Relaxed structures: NiCu2Al

The amount of Ge in NiCu2Al was varied, by putting it in place of one Al atom in cells of 36 and 20 atoms. In each cell the atoms and the lattice relaxed.

NiCu2Al (I4/mmm), relaxed in PBEsol:
{"group": "I4/mmm", "cell": {"a": 3.512, "c": 7.506}, "sites": [["Al", "2b", 0, 0, 0.5], ["Cu", "4d", 0, 0.5, 0.25], ["Ni", "2a", 0, 0, 0]]}

NiCu2Al (I4/mmm), relaxed in r2SCAN+rVV10:
{"group": "I4/mmm", "cell": {"a": 3.506, "c": 7.514}, "sites": [["Al", "2b", 0, 0, 0.5], ["Cu", "4d", 0, 0.5, 0.25], ["Ni", "2a", 0, 0, 0]]}

NiCu2Al (I4/mmm), relaxed in HSE06:
{"group": "I4/mmm", "cell": {"a": 3.514, "c": 7.711}, "sites": [["Al", "2b", 0, 0, 0.5], ["Cu", "4d", 0, 0.5, 0.25], ["Ni", "2a", 0, 0, 0]]}

Ge substituting for Al in NiCu2Al (I4/mmm), 11.1% Ge, relaxed in r2SCAN:
{"group": "I4/mmm", "cell": {"a": 10.54, "c": 7.562}, "sites": [["Al", "8h", 0.1679, 0.1679, 0], ["Al", "8j", 0, 0.3348, 0.5], ["Cu", "4d", 0, 0.5, 0.25], ["Cu", "16k", 0.1667, 0.3333, 0.25], ["Cu", "16n", 0, 0.1673, 0.2473], ["Ge", "2b", 0, 0, 0.5], ["Ni", "2a", 0, 0, 0], ["Ni", "8h", 0.1642, 0.1642, 0.5], ["Ni", "8i", 0, 0.3336, 0]]}

Ge substituting for Al in NiCu2Al (I4/mmm), 11.1% Ge, relaxed in PBEsol:
{"group": "I4/mmm", "cell": {"a": 10.517, "c": 7.541}, "sites": [["Al", "8h", 0.1678, 0.1678, 0], ["Al", "8j", 0, 0.3346, 0.5], ["Cu", "4d", 0, 0.5, 0.25], ["Cu", "16k", 0.1668, 0.3332, 0.25], ["Cu", "16n", 0, 0.1672, 0.2473], ["Ge", "2b", 0, 0, 0.5], ["Ni", "2a", 0, 0, 0], ["Ni", "8h", 0.1642, 0.1642, 0.5], ["Ni", "8i", 0, 0.3338, 0]]}

Ge substituting for Al in NiCu2Al (I4/mmm), 11.1% Ge, relaxed in r2SCAN+rVV10:
{"group": "I4/mmm", "cell": {"a": 10.51, "c": 7.534}, "sites": [["Al", "8h", 0.1678, 0.1678, 0], ["Al", "8j", 0, 0.3348, 0.5], ["Cu", "4d", 0, 0.5, 0.25], ["Cu", "16k", 0.1668, 0.3332, 0.25], ["Cu", "16n", 0, 0.1673, 0.2475], ["Ge", "2b", 0, 0, 0.5], ["Ni", "2a", 0, 0, 0], ["Ni", "8h", 0.1642, 0.1642, 0.5], ["Ni", "8i", 0, 0.3335, 0]]}

Ge substituting for Al in NiCu2Al (I4/mmm), 11.1% Ge, relaxed in HSE06:
{"group": "I4/mmm", "cell": {"a": 10.528, "c": 7.749}, "sites": [["Al", "8h", 0.1684, 0.1684, 0], ["Al", "8j", 0, 0.3351, 0.5], ["Cu", "4d", 0, 0.5, 0.25], ["Cu", "16k", 0.1667, 0.3333, 0.25], ["Cu", "16n", 0, 0.1673, 0.2469], ["Ge", "2b", 0, 0, 0.5], ["Ni", "2a", 0, 0, 0], ["Ni", "8h", 0.163, 0.163, 0.5], ["Ni", "8i", 0, 0.3335, 0]]}

Ge substituting for Al in NiCu2Al (I4/mmm), 20% Ge, relaxed in r2SCAN (doubtful: the k-mesh, or the interpolation on it, may be too coarse):
{"group": "I4/m", "cell": {"a": 7.825, "c": 7.643}, "sites": [["Al", "8h", 0.0954, 0.6986, 0], ["Cu", "4d", 0, 0.5, 0.25], ["Cu", "16i", 0.101, 0.2008, 0.2466], ["Ge", "2b", 0, 0, 0.5], ["Ni", "2a", 0, 0, 0], ["Ni", "8h", 0.0983, 0.7077, 0.5]]}

Ge substituting for Al in NiCu2Al (I4/mmm), 20% Ge, relaxed in PBEsol (doubtful: the k-mesh, or the interpolation on it, may be too coarse):
{"group": "I4/m", "cell": {"a": 7.811, "c": 7.611}, "sites": [["Al", "8h", 0.0958, 0.6986, 0], ["Cu", "4d", 0, 0.5, 0.25], ["Cu", "16i", 0.1008, 0.2007, 0.2467], ["Ge", "2b", 0, 0, 0.5], ["Ni", "2a", 0, 0, 0], ["Ni", "8h", 0.0984, 0.7072, 0.5]]}

Ge substituting for Al in NiCu2Al (I4/mmm), 20% Ge, relaxed in r2SCAN+rVV10 (doubtful: the k-mesh, or the interpolation on it, may be too coarse):
{"group": "I4/m", "cell": {"a": 7.804, "c": 7.609}, "sites": [["Al", "8h", 0.0955, 0.6986, 0], ["Cu", "4d", 0, 0.5, 0.25], ["Cu", "16i", 0.1009, 0.2007, 0.2468], ["Ge", "2b", 0, 0, 0.5], ["Ni", "2a", 0, 0, 0], ["Ni", "8h", 0.0985, 0.7074, 0.5]]}

Ge substituting for Al in NiCu2Al (I4/mmm), 20% Ge, relaxed in HSE06 (doubtful: the k-mesh, or the interpolation on it, may be too coarse):
{"group": "I4/m", "cell": {"a": 7.802, "c": 7.86}, "sites": [["Al", "8h", 0.0945, 0.698, 0], ["Cu", "4d", 0, 0.5, 0.25], ["Cu", "16i", 0.1009, 0.2007, 0.2463], ["Ge", "2b", 0, 0, 0.5], ["Ni", "2a", 0, 0, 0], ["Ni", "8h", 0.0983, 0.7097, 0.5]]}
